Relaxed structures: BaSrAg2Zn2

Films of BaSrAg2Zn2 with (11-20) faces were cut to different thicknesses. Each has the bulk's composition, and bare surfaces. The in-plane lattice was held at the bulk's, and all atoms relaxed.

The (11-20) surface of BaSrAg2Zn2 (P-3m1), 4.6 Å film, relaxed in r2SCAN:
12
Lattice="8.8531 0 0 0 8.0289 0 0 0 15.3063" pbc="T T F"
Zn 6.463 1.276 6.396
Zn 2.39 6.753 6.396
Ag 2.38 1.35 6.642
Ba 0 4.014 6.582
Sr 4.427 4.014 6.573
Ag 6.474 6.679 6.642
Ba 0 0 8.724
Sr 4.427 0 8.733
Ag 6.474 2.665 8.664
Ag 2.38 5.364 8.664
Zn 2.39 2.738 8.911
Zn 6.463 5.291 8.911

The (11-20) surface of BaSrAg2Zn2 (P-3m1), 4.6 Å film, relaxed in PBEsol:
12
Lattice="8.5033 0 0 0 7.9887 0 0 0 15.3063" pbc="T T F"
Zn 5.917 1.202 6.435
Sr 4.252 3.994 6.369
Zn 2.586 6.787 6.435
Ag 2.509 1.363 6.671
Ag 5.995 6.626 6.671
Ba 0 3.994 6.835
Ba 0 0 8.471
Ag 5.995 2.632 8.635
Ag 2.509 5.357 8.635
Sr 4.252 0 8.937
Zn 2.586 2.793 8.871
Zn 5.917 5.196 8.871

The (11-20) surface of BaSrAg2Zn2 (P-3m1), 6.9 Å film, relaxed in r2SCAN:
18
Lattice="8.8531 0 0 0 8.0289 0 0 0 17.6126" pbc="T T F"
Zn 6.481 1.319 6.512
Ba 0 4.014 6.481
Zn 2.372 6.71 6.512
Sr 4.427 4.014 6.63
Ag 2.367 1.277 6.661
Ag 6.486 6.751 6.661
Ba 0 0 8.806
Sr 4.427 0 8.806
Zn 2.288 2.747 8.806
Ag 6.536 2.676 8.806
Zn 6.565 5.282 8.806
Ag 2.317 5.353 8.806
Ag 2.367 1.277 10.952
Sr 4.427 4.014 10.982
Ag 6.486 6.751 10.952
Zn 6.481 1.319 11.101
Ba 0 4.014 11.131
Zn 2.372 6.71 11.101

The (11-20) surface of BaSrAg2Zn2 (P-3m1), 6.9 Å film, relaxed in PBEsol:
18
Lattice="8.5033 0 0 0 7.9887 0 0 0 17.6126" pbc="T T F"
Zn 6.19 1.29 6.527
Ba 0 3.994 6.502
Zn 2.313 6.699 6.527
Ag 2.311 1.294 6.642
Sr 4.252 3.994 6.639
Ag 6.193 6.695 6.642
Ba 0 0 8.806
Sr 4.252 0 8.806
Zn 2.182 2.721 8.806
Ag 6.296 2.667 8.806
Ag 2.207 5.321 8.806
Zn 6.321 5.268 8.806
Ag 2.311 1.294 10.971
Sr 4.252 3.994 10.974
Ag 6.193 6.695 10.971
Zn 6.19 1.29 11.086
Ba 0 3.994 11.111
Zn 2.313 6.699 11.086

The (11-20) surface of BaSrAg2Zn2 (P-3m1), 9.2 Å film, relaxed in r2SCAN:
24
Lattice="8.8531 0 0 0 8.0289 0 0 0 19.9189" pbc="T T F"
Ba 0 4.014 6.416
Zn 6.375 1.286 6.58
Sr 4.427 4.014 6.624
Zn 2.479 6.743 6.58
Ag 2.477 1.311 6.652
Ag 6.376 6.718 6.652
Ba 0 0 8.733
Zn 2.263 2.714 8.812
Ag 6.568 2.683 8.789
Ag 2.285 5.345 8.789
Zn 6.59 5.315 8.812
Sr 4.427 0 8.937
Sr 4.427 4.014 10.982
Ag 2.285 1.331 11.13
Zn 6.59 1.301 11.107
Zn 2.263 6.728 11.107
Ag 6.568 6.698 11.13
Ba 0 4.014 11.186
Sr 4.427 0 13.295
Zn 2.479 2.728 13.339
Ag 6.376 2.704 13.267
Ag 2.477 5.325 13.267
Zn 6.375 5.301 13.339
Ba 0 0 13.503

The (11-20) surface of BaSrAg2Zn2 (P-3m1), 9.2 Å film, relaxed in PBEsol:
24
Lattice="8.5033 0 0 0 7.9887 0 0 0 19.9189" pbc="T T F"
Ba 0 3.994 6.418
Zn 5.762 1.248 6.627
Zn 2.741 6.74 6.627
Ag 2.678 1.314 6.695
Sr 4.252 3.994 6.695
Ag 5.825 6.675 6.695
Ba 0 0 8.606
Zn 2.055 2.69 8.814
Ag 6.411 2.66 8.771
Ag 2.093 5.329 8.771
Zn 6.448 5.299 8.814
Sr 4.252 0 9.128
Sr 4.252 3.994 10.791
Ag 2.093 1.335 11.148
Zn 6.448 1.304 11.105
Zn 2.055 6.684 11.105
Ag 6.411 6.654 11.148
Ba 0 3.994 11.313
Sr 4.252 0 13.223
Ag 5.825 2.68 13.224
Ag 2.678 5.308 13.224
Zn 2.741 2.746 13.292
Zn 5.762 5.243 13.292
Ba 0 0 13.501
